Relaxed structures: LaHfNO2

Hydrostatic pressure was applied to LaHfNO2. The atoms and the lattice relaxed at each pressure.

LaHfNO2 (Pmma), at 3 GPa, relaxed in r2SCAN (VASP):
{"group": "Pmma", "cell": {"a": 5.893, "b": 3.953, "c": 5.916}, "sites": [["Hf", "2f", 0.25, 0.5, 0.2611], ["La", "2e", 0.25, 0, 0.7691], ["N", "2d", 0, 0.5, 0.5], ["O", "2b", 0, 0.5, 0], ["O", "2e", 0.25, 0, 0.1878]]}

LaHfNO2 (Pmma), at 3 GPa, relaxed in PBEsol (VASP):
{"group": "Pmma", "cell": {"a": 5.87, "b": 3.926, "c": 5.898}, "sites": [["Hf", "2f", 0.25, 0.5, 0.2604], ["La", "2e", 0.25, 0, 0.7692], ["N", "2d", 0, 0.5, 0.5], ["O", "2b", 0, 0.5, 0], ["O", "2e", 0.25, 0, 0.1834]]}

LaHfNO2 (Pmma), at 6 GPa, relaxed in r2SCAN (VASP):
{"group": "Pmma", "cell": {"a": 5.863, "b": 3.934, "c": 5.888}, "sites": [["Hf", "2f", 0.25, 0.5, 0.2603], ["La", "2e", 0.25, 0, 0.7673], ["N", "2d", 0, 0.5, 0.5], ["O", "2b", 0, 0.5, 0], ["O", "2e", 0.25, 0, 0.1872]]}

LaHfNO2 (Pmma), at 6 GPa, relaxed in PBEsol (VASP):
{"group": "Pmma", "cell": {"a": 5.841, "b": 3.906, "c": 5.871}, "sites": [["Hf", "2f", 0.25, 0.5, 0.2596], ["La", "2e", 0.25, 0, 0.7673], ["N", "2d", 0, 0.5, 0.5], ["O", "2b", 0, 0.5, 0], ["O", "2e", 0.25, 0, 0.1826]]}

LaHfNO2 (Pmma), at 9 GPa, relaxed in r2SCAN (VASP):
{"group": "Pmma", "cell": {"a": 5.836, "b": 3.917, "c": 5.862}, "sites": [["Hf", "2f", 0.25, 0.5, 0.2596], ["La", "2e", 0.25, 0, 0.7656], ["N", "2d", 0, 0.5, 0.5], ["O", "2b", 0, 0.5, 0], ["O", "2e", 0.25, 0, 0.1866]]}

LaHfNO2 (Pmma), at 9 GPa, relaxed in PBEsol (VASP):
{"group": "Pmma", "cell": {"a": 5.813, "b": 3.888, "c": 5.845}, "sites": [["Hf", "2f", 0.25, 0.5, 0.259], ["La", "2e", 0.25, 0, 0.7657], ["N", "2d", 0, 0.5, 0.5], ["O", "2b", 0, 0.5, 0], ["O", "2e", 0.25, 0, 0.1818]]}

LaHfNO2 (Pmma), at 12 GPa, relaxed in r2SCAN (VASP):
{"group": "Pmma", "cell": {"a": 5.811, "b": 3.899, "c": 5.838}, "sites": [["Hf", "2f", 0.25, 0.5, 0.2592], ["La", "2e", 0.25, 0, 0.7644], ["N", "2d", 0, 0.5, 0.5], ["O", "2b", 0, 0.5, 0], ["O", "2e", 0.25, 0, 0.186]]}

LaHfNO2 (Pmma), at 12 GPa, relaxed in PBEsol (VASP):
{"group": "Pmma", "cell": {"a": 5.787, "b": 3.87, "c": 5.822}, "sites": [["Hf", "2f", 0.25, 0.5, 0.2586], ["La", "2e", 0.25, 0, 0.7644], ["N", "2d", 0, 0.5, 0.5], ["O", "2b", 0, 0.5, 0], ["O", "2e", 0.25, 0, 0.181]]}
